Relaxed structures: MgGeN2

Films of MgGeN2 with (100) faces were cut to different thicknesses. Each has the bulk's composition, and bare surfaces. Indices refer to the conventional cell of the ordered crystal (Pna21). The in-plane lattice was held at the bulk's, and all atoms relaxed.

The (100) surface of MgGeN2 (Pna21), 5.5 Å film, relaxed in PBEsol (VASP):
16
Lattice="6.6199 0 0 0 5.1738 0 0 0 16.8513" pbc="T T F"
N 4.239 0.504 6.546
Mg 4.152 2.493 6.672
N 0.728 0.73 6.796
Ge 0.809 2.471 7.067
Ge 5.743 0.012 7.326
Mg 2.508 5.163 7.35
N 5.888 3.317 7.356
N 2.412 3.106 7.56
N 5.722 0.52 9.291
N 2.578 0.73 9.496
Ge 2.433 2.599 9.526
Mg 5.818 2.576 9.502
Ge 4.119 5.058 9.784
N 4.038 3.317 10.055
Mg 0.842 5.08 10.18
N 0.929 3.091 10.306

The (100) surface of MgGeN2 (Pna21), 8.2 Å film, relaxed in PBEsol (VASP):
24
Lattice="6.6199 0 0 0 5.1738 0 0 0 19.6008" pbc="T T F"
N 4.226 0.505 6.494
Mg 4.131 2.497 6.62
N 0.711 0.706 6.853
Ge 0.773 2.451 7.041
Mg 2.537 0.009 7.418
Ge 5.68 0.026 7.393
N 5.862 3.311 7.374
N 2.377 3.11 7.584
N 5.675 0.479 9.287
Ge 2.491 2.557 9.436
Mg 5.768 2.582 9.421
N 2.611 0.702 9.451
N 4.009 3.289 10.15
Ge 4.129 5.144 10.165
Mg 0.852 5.169 10.18
N 0.945 3.066 10.313
N 4.243 0.523 12.016
N 0.758 0.724 12.226
Ge 0.94 2.613 12.208
Mg 4.083 2.596 12.183
Ge 5.847 5.038 12.56
N 5.909 3.293 12.748
Mg 2.489 5.084 12.981
N 2.394 3.092 13.107

The (100) surface of MgGeN2 (Pna21), 11.0 Å film, relaxed in PBEsol (VASP):
32
Lattice="6.6199 0 0 0 5.1738 0 0 0 22.3503" pbc="T T F"
N 4.226 0.502 6.492
Mg 4.138 2.496 6.612
N 0.725 0.702 6.844
Ge 0.787 2.446 7.029
Mg 2.549 0.009 7.447
Ge 5.687 0.029 7.386
N 5.876 3.31 7.364
N 2.385 3.105 7.598
N 5.687 0.482 9.268
Ge 2.514 2.541 9.438
Mg 5.779 2.583 9.391
N 2.621 0.691 9.482
Mg 0.828 0.005 10.22
N 4.026 3.287 10.159
Ge 4.168 5.154 10.206
N 0.963 3.079 10.329
N 4.273 0.492 12.022
Ge 0.858 2.567 12.144
Mg 4.138 2.592 12.13
N 0.716 0.701 12.192
N 5.931 3.278 12.869
Ge 5.824 5.128 12.913
Mg 2.469 5.17 12.959
N 2.377 3.069 13.083
N 5.695 0.518 14.752
Mg 5.859 2.596 14.903
N 2.566 0.723 14.987
Ge 2.377 2.616 14.964
Ge 4.097 5.033 15.322
N 4.035 3.289 15.507
Mg 0.828 5.083 15.739
N 0.916 3.089 15.859

The (100) surface of MgGeN2 (Pna21), 13.7 Å film, relaxed in PBEsol (VASP):
40
Lattice="6.6199 0 0 0 5.1738 0 0 0 25.0997" pbc="T T F"
N 4.214 0.5 6.497
Mg 4.125 2.494 6.614
N 0.714 0.7 6.833
Ge 0.775 2.443 7.023
Mg 2.534 0.008 7.449
Ge 5.678 0.027 7.386
N 5.865 3.308 7.363
N 2.37 3.104 7.599
N 5.683 0.479 9.266
Ge 2.499 2.538 9.436
Mg 5.77 2.583 9.388
N 2.606 0.689 9.482
Mg 0.817 0.005 10.246
N 4.013 3.289 10.152
Ge 4.159 5.157 10.202
N 0.953 3.077 10.34
N 4.264 0.497 12.007
Ge 0.832 2.553 12.146
Mg 4.126 2.592 12.11
N 0.705 0.691 12.221
N 5.915 3.278 12.879
Mg 2.494 0.006 12.99
Ge 5.788 5.14 12.954
N 2.356 3.084 13.092
N 5.667 0.49 14.76
N 2.607 0.702 14.948
Ge 2.461 2.571 14.898
Mg 5.803 2.592 14.854
N 4.014 3.276 15.618
Ge 4.121 5.125 15.663
Mg 0.85 5.17 15.712
N 0.937 3.066 15.834
N 4.25 0.517 17.5
N 0.755 0.721 17.737
Ge 0.941 2.614 17.714
Mg 4.086 2.595 17.651
Ge 5.845 5.03 18.076
N 5.906 3.286 18.267
Mg 2.495 5.081 18.486
N 2.406 3.087 18.603
